Trigonal LiYNCl from first principles

This crystal was built from CuInNCl (R3m; itself made from MgO by substitution) by replacing Cu by Li, then replacing In by Y.

Method
PBE+D3(BJ): plane-wave DFT (VASP), gave the structure
G0W0@PBE: many-body GW (VASP), at the PBE+D3(BJ) geometry
PET-OMat-S+D3(BJ): machine-learned potential, relaxed for itself
r2SCAN: meta-GGA DFT (GPAW), at the PBE+D3(BJ) geometry

Computing times, on virtual CPUs of a shared server
Method | k-points | One run
PBE+D3(BJ) (VASP) | 9×9×9 | not given
r2SCAN (GPAW) | 9×9×9 | 24 min on 2 CPUs
HSE06@PBE (GPAW) | 5×5×5 | 6.3 min on 2 CPUs
G0W0@PBE (VASP) | 4×4×4 | not given
PET-OMat-S+D3(BJ) | n/a | under 1 s on 1 CPU
One run is the wall time to compute the 4-atom cell from scratch, at fixed geometry with those k-points, plus any analysis of its bands, orbitals and charges, which differs between methods.

The G0W0@PBE gap is rough, as its k-mesh is coarse.

Properties
Property | Method and value
Band gap (eV) | PBE+D3(BJ) gives 3.47, G0W0@PBE gives 4.75, r2SCAN gives 3.90
Formation energy (eV/atom) | PBE+D3(BJ) gives −1.699, PET-OMat-S+D3(BJ) gives −1.788
Volume per atom (Å³) | PBE+D3(BJ) gives 15.88, PET-OMat-S+D3(BJ) gives 15.77
Bulk modulus (GPa) | PET-OMat-S+D3(BJ) gives 59
Highest TO phonon at Γ (cm⁻¹) | PBE+D3(BJ) gives 459, PET-OMat-S+D3(BJ) gives 452

In PBE+D3(BJ) the gap is direct; the valence edge is mainly N p; the conduction edge is mainly Y d.

Stability
At 0 K, PBE+D3(BJ) finds no imaginary vibration at the zone centre.

Structure
Trigonal, R3m (No. 160, hexagonal axes), with a = 3.518 Å, c = 17.779 Å
N 3a (0, 0, 0.7542)
Cl 3a (0, 0, 0.2545)
Li 3a (0, 0, 0.0178)
Y 3a (0, 0, 0.4735)